Relaxed structures: Ti2HfIr2CoAl2

In Ti2HfIr2CoAl2, a fraction x of the Al atoms was replaced by Ga. Every composition used one cell of 16 atoms with 4 of these sites, and the atoms and the lattice relaxed.

Ti2HfIr2CoAl2 (P-4m2), relaxed in r2SCAN:
{"group": "P-4m2", "cell": {"a": 4.103, "c": 7.039}, "sites": [["Al", "2g", 0, 0.5, 0.2758], ["Co", "1c", 0.5, 0.5, 0.5], ["Hf", "1a", 0, 0, 0], ["Ir", "1b", 0.5, 0.5, 0], ["Ir", "1d", 0, 0, 0.5], ["Ti", "2g", 0, 0.5, 0.7221]]}

Ti4Hf2Ir4Co2Al3Ga (Fmm2), relaxed in PBEsol:
{"group": "Fmm2", "cell": {"a": 8.043, "b": 8.05, "c": 14.457}, "sites": [["Al", "4a", 0, 0, 0.8871], ["Al", "8b", 0.25, 0.25, 0.1122], ["Co", "8d", 0.25, 0, 0.5001], ["Ga", "4a", 0, 0, 0.3865], ["Hf", "8c", 0, 0.2443, 0.2504], ["Ir", "8c", 0, 0.2498, 0.0009], ["Ir", "8d", 0.2458, 0, 0.7489], ["Ti", "4a", 0, 0, 0.1082], ["Ti", "4a", 0, 0, 0.6129], ["Ti", "8b", 0.25, 0.25, 0.3902]]}

Ti4Hf2Ir4Co2Al3Ga (Fmm2), relaxed in HSE06:
{"group": "Fmm2", "cell": {"a": 8.191, "b": 8.205, "c": 14.046}, "sites": [["Al", "4a", 0, 0, 0.8856], ["Al", "8b", 0.25, 0.25, 0.113], ["Co", "8d", 0.2488, 0, 0.0004], ["Ga", "4a", 0, 0, 0.3862], ["Hf", "8c", 0, 0.2444, 0.2503], ["Ir", "8c", 0, 0.2494, 0.001], ["Ir", "8d", 0.2469, 0, 0.7489], ["Ti", "4a", 0, 0, 0.1083], ["Ti", "4a", 0, 0, 0.6133], ["Ti", "8b", 0.25, 0.25, 0.3897]]}

Ti2HfIr2CoAlGa (I212121), relaxed in PBEsol:
{"group": "I2_12_12_1", "cell": {"a": 5.587, "b": 5.588, "c": 15.013}, "sites": [["Al", "4c", 0, 0.25, 0.8621], ["Co", "4a", 0.2488, 0, 0.25], ["Ga", "4c", 0, 0.25, 0.3639], ["Hf", "4b", 0.25, 0.491, 0.5], ["Ir", "4a", 0.2495, 0.5, 0.75], ["Ir", "4b", 0.25, 0.0097, 0], ["Ti", "4c", 0, 0.25, 0.1393], ["Ti", "4c", 0, 0.25, 0.643]]}

Ti2HfIr2CoAlGa (I212121), relaxed in HSE06:
{"group": "I2_12_12_1", "cell": {"a": 5.783, "b": 5.784, "c": 14.108}, "sites": [["Al", "4c", 0, 0.25, 0.3856], ["Co", "4b", 0.25, 0.0022, 0.5], ["Ga", "4c", 0, 0.25, 0.8856], ["Hf", "4a", 0.2413, 0.5, 0.75], ["Ir", "4a", 0.2445, 0, 0.25], ["Ir", "4b", 0.25, 0.4984, 0.5], ["Ti", "4c", 0, 0.25, 0.1121], ["Ti", "4c", 0, 0.25, 0.6081]]}

Ti4Hf2Ir4Co2AlGa3 (Fmm2), relaxed in PBEsol:
{"group": "Fmm2", "cell": {"a": 7.807, "b": 7.859, "c": 15.276}, "sites": [["Al", "4a", 0, 0, 0.8877], ["Co", "8d", 0.2492, 0, 0.4997], ["Ga", "4a", 0, 0, 0.3863], ["Ga", "8b", 0.25, 0.25, 0.1141], ["Hf", "8c", 0, 0.2436, 0.2496], ["Ir", "8c", 0, 0.2496, 0.9995], ["Ir", "8d", 0.243, 0, 0.7505], ["Ti", "4a", 0, 0, 0.1058], ["Ti", "4a", 0, 0, 0.6098], ["Ti", "8b", 0.25, 0.25, 0.3917]]}

Ti4Hf2Ir4Co2AlGa3 (Fmm2), relaxed in HSE06 (doubtful: it relaxed to a cell whose proportions differ from the given one's by over 8%):
{"group": "Fmm2", "cell": {"a": 8.153, "b": 8.153, "c": 14.201}, "sites": [["Al", "4a", 0, 0, 0.6143], ["Co", "8c", 0, 0.2489, 0.5005], ["Ga", "4a", 0, 0, 0.115], ["Ga", "8b", 0.25, 0.25, 0.3842], ["Hf", "8d", 0.2463, 0, 0.2502], ["Ir", "8c", 0, 0.2472, 0.7492], ["Ir", "8d", 0.2491, 0, 0.501], ["Ti", "4a", 0, 0, 0.3924], ["Ti", "4a", 0, 0, 0.8888], ["Ti", "8b", 0.25, 0.25, 0.1096]]}

Ti2HfIr2CoGa2 (P-4m2), relaxed in r2SCAN:
{"group": "P-4m2", "cell": {"a": 3.931, "c": 7.695}, "sites": [["Co", "1c", 0.5, 0.5, 0.5], ["Ga", "2g", 0, 0.5, 0.2712], ["Hf", "1a", 0, 0, 0], ["Ir", "1b", 0.5, 0.5, 0], ["Ir", "1d", 0, 0, 0.5], ["Ti", "2g", 0, 0.5, 0.7148]]}

Ti2HfIr2CoGa2 (P-4m2), relaxed in PBEsol:
{"group": "P-4m2", "cell": {"a": 3.898, "c": 7.702}, "sites": [["Co", "1c", 0.5, 0.5, 0.5], ["Ga", "2g", 0, 0.5, 0.2713], ["Hf", "1a", 0, 0, 0], ["Ir", "1b", 0.5, 0.5, 0], ["Ir", "1d", 0, 0, 0.5], ["Ti", "2g", 0, 0.5, 0.7153]]}

Ti2HfIr2CoGa2 (P-4m2), relaxed in HSE06 (doubtful: it relaxed to a cell whose proportions differ from the given one's by over 8%):
{"group": "P-4m2", "cell": {"a": 4.044, "c": 7.223}, "sites": [["Co", "1c", 0.5, 0.5, 0.5], ["Ga", "2g", 0, 0.5, 0.2679], ["Hf", "1a", 0, 0, 0], ["Ir", "1b", 0.5, 0.5, 0], ["Ir", "1d", 0, 0, 0.5], ["Ti", "2g", 0, 0.5, 0.7174]]}
